Crystal record: In6GaP3As4 (R3m)

The starting structure is that of InAs (F-43m), with 3/7 of the As replaced by P and 1/7 of the In replaced by Ga in one ordered arrangement.

Method
Our DFT code relaxed the cell in r2SCAN, with our DFT code's soft PAW datasets, plane waves to 500 eV, Gaussian smearing of 0.02 eV. A copy was also relaxed with PBEsol (our DFT code).

Computing times, on virtual CPUs of a shared AMD EPYC server
Method | k-points | One run
r2SCAN (our DFT code) | 7×7×7 | 3.2 min on 2 CPUs
r2SCAN (VASP) | 7×7×7 | not given
PBEsol (our DFT code) | 7×7×7 | 2.3 min on 2 CPUs
r2SCAN+D3(BJ) (our DFT code) | 7×7×7 | 2.7 min on 1 CPU
HSE06 (our DFT code) | 3×3×3 | 2.1 min on 2 CPUs
HSEsol (our DFT code) | 3×3×3 | 2.2 min on 2 CPUs
HSE06 (VASP) | 3×3×3 | not given
HSEsol (VASP) | 3×3×3 | not given
One run is the wall time to compute the 14-atom cell from scratch, at fixed geometry with those k-points, plus any analysis of its bands, orbitals and charges, which differs between methods. Semilocal runs correct the energies, forces and stresses of HSE06 (our DFT code), HSEsol (our DFT code), HSE06 (VASP) and HSEsol (VASP) for a coarse k-mesh, and a single run's time leaves them out.

The formation energy's elemental references include orthorhombic P. The hardness isn't simulated, but is estimated as 0.151 times the shear modulus, by Teter's empirical rule. In tests on known covalent crystals, that was typically within 20% of the measured hardness, and at times 50% off. It leaves out the hardening of real samples by alloying, dopants and other defects.

Structure
The crystal is trigonal (R3m). Its primitive cell in POSCAR format:
In6GaP3As4
1.0
-4.2137 0 0
2.1069 -3.6492 0
2.1069 1.2164 24.1113
P Ga As In
3 1 4 6
Direct
0.5742 0.2871 0.8614
0.715 0.8575 0.5725
0.2878 0.1439 0.4317
0.6396 0.3198 0.9595
0.9937 0.9968 0.9905
0.1451 0.5725 0.7176
0.8585 0.4293 0.2878
0.4263 0.7132 0.1395
0.218 0.609 0.8269
0.7857 0.8928 0.6785
0.3586 0.1793 0.5379
0.9314 0.4657 0.3971
0.4991 0.7496 0.2487
0.0669 0.0334 0.1003

Stability
At 0 K, PBEsol finds no imaginary vibration at the zone centre.

Properties
Property | Method and value
Formation energy (eV/atom) | r2SCAN gives −0.382, PBEsol gives −0.207
Bulk modulus (GPa) | PBEsol gives 61
Vickers hardness estimate (GPa) | PBEsol gives 4.5
Shear modulus (GPa) | PBEsol gives 30

The tight-binding model GFN1-xTB has no result, as it failed a test of convergence.